CoAuAgGa (P4mm)

The starting structure is that of PtZn (P4/mmm), with Zn replaced by equal parts of Au and Ga and Pt replaced by equal parts of Co and Ag in one ordered arrangement.

We optimised the atoms and lattice with plane-wave PBEsol in GPAW, keeping the symmetry. For comparison we relaxed it with the machine-learned potential PET-OMat-S.

Computing times, on virtual CPUs of a shared server
Method | k-points | One run
PBEsol (GPAW) | 12×12×5 | 68 s on 2 CPUs
PET-OMat-S | n/a | under 1 s on 1 CPU
One run is the wall time to compute the 4-atom cell from scratch, at fixed geometry with those k-points, plus any analysis of its bands, orbitals and charges, which differs between methods.

The density of states is a broadened average over interpolated bands, and can be 20% or more from the value at the Fermi level itself. The orbitals' densities at the program's own Fermi level add up to more than the PBEsol density of states. Two such values in three are over 10% too low, and some by half. The properties listed below are for a state with no moment on Co. The Fermi velocity is from interpolated bands, which at times puts it 10 to 20% too low.

data_CoAuAgGa
_symmetry_space_group_name_H-M 'P4mm'
_symmetry_Int_Tables_number 99
_cell_length_a 2.898
_cell_length_b 2.898
_cell_length_c 6.92
_cell_angle_alpha 90
_cell_angle_beta 90
_cell_angle_gamma 90
loop_
_atom_site_label
_atom_site_fract_x
_atom_site_fract_y
_atom_site_fract_z
Co1 0 0 0.5304
Ga1 0.5 0.5 0.7112
Ag1 0 0 0.983
Au1 0.5 0.5 0.2754

Property | PBEsol | PET-OMat-S
Formation energy (eV/atom) | −0.020 | 0.001
Volume per atom (Å³) | 14.53 | 15.25
Bulk modulus (GPa) | n/a | 113
Density of states at E_F (states/eV per atom) | 0.52 | n/a
Shear modulus (GPa) | n/a | 28
Debye temperature from elasticity (K) | n/a | 210
Highest phonon at Γ (cm⁻¹) | 229 | 219
Mean Fermi velocity (10⁵ m/s) | 4.8 | n/a

It has no band gap in PBEsol, and the states at the Fermi level are mainly Co d.

At 0 K, PBEsol finds no imaginary vibration at the zone centre.